Relaxed structures: YPSe

In YPSe, a fraction x of the Se atoms was replaced by Te. Every composition used one cell of 12 atoms with 4 of these sites, and the atoms and the lattice relaxed.

YPSe (P21/m), relaxed in PBEsol (GPAW):
{"group": "P2_1/m", "cell": {"a": 3.82, "b": 3.73, "c": 8.569, "beta": 91.6}, "sites": [["P", "2e", 0.3091, 0.75, 0.9942], ["Se", "2e", 0.2569, 0.25, 0.6237], ["Y", "2e", 0.233, 0.25, 0.2681]]}

YPSe (P21/m), relaxed in r2SCAN (VASP):
{"group": "P2_1/m", "cell": {"a": 3.894, "b": 3.771, "c": 8.715, "beta": 91.63}, "sites": [["P", "2e", 0.3182, 0.75, 0.9927], ["Se", "2e", 0.2575, 0.25, 0.6262], ["Y", "2e", 0.2321, 0.25, 0.2694]]}

Y4P4TeSe3 (Cm), relaxed in r2SCAN (VASP):
{"group": "Cm", "cell": {"a": 7.846, "b": 7.604, "c": 9.662, "beta": 112.22}, "sites": [["P", "2a", 0.4568, 0, 0.9896], ["P", "2a", 0.4608, 0.5, 0.9913], ["P", "4b", 0.2882, 0.2495, 0.0063], ["Se", "2a", 0.437, 0.5, 0.3655], ["Se", "4b", 0.3141, 0.2501, 0.6346], ["Te", "2a", 0.4474, 0, 0.3867], ["Y", "2a", 0.1072, 0, 0.7308], ["Y", "2a", 0.1112, 0.5, 0.7427], ["Y", "4b", 0.1375, 0.2502, 0.2559]]}

Y2P2TeSe (P-1), relaxed in r2SCAN (VASP):
{"group": "P-1", "cell": {"a": 5.47, "b": 5.494, "c": 10.009, "alpha": 74.92, "beta": 74.94, "gamma": 88.36}, "sites": [["P", "2i", 0.0413, 0.7894, 0.9924], ["P", "2i", 0.4597, 0.709, 0.0077], ["Se", "2i", 0.0721, 0.8221, 0.3488], ["Te", "2i", 0.4431, 0.6927, 0.6207], ["Y", "2i", 0.118, 0.368, 0.2464], ["Y", "2i", 0.3828, 0.1325, 0.7538]]}

Y4P4Te3Se (Cm), relaxed in r2SCAN (VASP):
{"group": "Cm", "cell": {"a": 7.973, "b": 7.734, "c": 10.049, "beta": 111.22}, "sites": [["P", "2a", 0.0411, 0.5, 0.0062], ["P", "2a", 0.0415, 0, 0.0064], ["P", "4b", 0.2043, 0.2495, 0.9894], ["Se", "2a", 0.0754, 0.5, 0.6566], ["Te", "2a", 0.0606, 0, 0.6269], ["Te", "4b", 0.1902, 0.2499, 0.3717], ["Y", "2a", 0.379, 0, 0.2373], ["Y", "2a", 0.3795, 0.5, 0.2371], ["Y", "4b", 0.3669, 0.2503, 0.7537]]}

YPTe (P21/m), relaxed in PBEsol (GPAW):
{"group": "P2_1/m", "cell": {"a": 4.03, "b": 3.888, "c": 8.839, "beta": 92.88}, "sites": [["P", "2e", 0.3297, 0.75, 0.9908], ["Te", "2e", 0.2591, 0.25, 0.6238], ["Y", "2e", 0.2225, 0.25, 0.2447]]}

YPTe (P21/m), relaxed in r2SCAN (VASP):
{"group": "P2_1/m", "cell": {"a": 4.077, "b": 3.933, "c": 9.203, "beta": 92.65}, "sites": [["P", "2e", 0.3367, 0.75, 0.9898], ["Te", "2e", 0.2583, 0.25, 0.631], ["Y", "2e", 0.2249, 0.25, 0.2411]]}
